AuInBr4 (R-3m)

This crystal was built from CuInI4 (R-3m; itself made from PbI2 by substitution) by replacing Cu by Au, then replacing I by Br.

Structure relaxed by PBE+D3(BJ) in a DFT program.

Computing times, on virtual CPUs of a shared Intel Xeon (Granite Rapids) server
Method | k-points | One run
PBE+D3(BJ) | 10×10×10 | 3.9 min on 2 CPUs
r2SCAN | 10×10×10 | 3.8 min on 2 CPUs
One run is the wall time to compute the 12-atom cell from scratch, at fixed geometry with those k-points, plus any analysis of its bands, orbitals and charges, which differs between methods.

A machine-learned potential finds that this structure, once disturbed, distorts and gains at least 97 meV per atom. The density of states is a broadened average over interpolated bands, and can be 20% or more from the value at the Fermi level itself. The formation energy's elemental references include the Br2 molecule.

data_AuInBr4
_symmetry_space_group_name_H-M 'R-3m'
_symmetry_Int_Tables_number 166
_cell_length_a 4.078
_cell_length_b 4.078
_cell_length_c 69.673
_cell_angle_alpha 90
_cell_angle_beta 90
_cell_angle_gamma 120
loop_
_atom_site_label
_atom_site_fract_x
_atom_site_fract_y
_atom_site_fract_z
Au1 0 0 0.0827
In1 0 0 0
In2 0 0 0.5
Br1 0 0 0.3573
Br2 0 0 0.1908
Br3 0 0 0.2718
Br4 0 0 0.4368

Property | PBE+D3(BJ)
Formation energy (eV/atom) | −0.491
Volume per atom (Å³) | 27.87
Density of states within 0.4 eV of E_F (states/eV per atom) | 0.93

It has no band gap in PBE+D3(BJ), and the states at the Fermi level are mainly Br p and Au d.